Hf3NbC2N2 (R3m)

Hf3NbC2N2 was built from Ti3NbC2N2 (R3m; itself made from TiN by substitution) by replacing Ti by Hf.

How was it computed?
We optimised the atoms and lattice with plane-wave r2SCAN in our DFT code, keeping the symmetry. For comparison we relaxed it with the machine-learned potential PET-OMat-S.

Computing times, on virtual CPUs of a shared Intel Xeon server
Method | k-points | One run
r2SCAN (our DFT code) | 13×13×13 | 3 min on 4 CPUs
r2SCAN (VASP) | 13×13×13 | not given
SCAN+rVV10 (VASP) | 13×13×13 | not given
r2SCAN+D3(BJ)+SOC (our DFT code) | 13×13×13 | 6.9 min on 4 CPUs
HSE06 (our DFT code) | 11×11×11 | 3 min on 16 CPUs
PET-OMat-S | n/a | under 1 s on 1 CPU
One run is the wall time to compute the 8-atom cell from scratch, at fixed geometry with those k-points, plus any analysis of its bands, orbitals and charges, which differs between methods.

The formation energy's elemental references include diamond-cubic C. The density of states is a broadened average over interpolated bands, and can be 20% or more from the value at the Fermi level itself.

Where are the atoms?
The crystal is trigonal, R3m (No. 160, hexagonal axes), with a = 3.228 Å, c = 31.396 Å. Its sites are C 3a (0, 0, 0.3726), 3a (0, 0, 0.1262); N 3a (0, 0, 0.8772), 3a (0, 0, 0.6237); Hf 3a (0, 0, 0.7483), 3a (0, 0, 0.4993), 3a (0, 0, 0.2524); Nb 3a (0, 0, 0.0003).

What is known of its stability?
At 0 K, PET-OMat-S finds no imaginary vibration in a supercell of 32 atoms.

What does the calculation predict?
Formation energy (eV/atom): r2SCAN gives −1.400, PET-OMat-S gives −1.287
Volume per atom (Å³): r2SCAN gives 11.80, PET-OMat-S gives 11.90
Bulk modulus (GPa): PET-OMat-S gives 247
Density of states at E_F (states/eV per atom): r2SCAN gives 0.27

It has no band gap in r2SCAN, and the states at the Fermi level are mainly Hf d and Nb d. It has none in HSE06 either.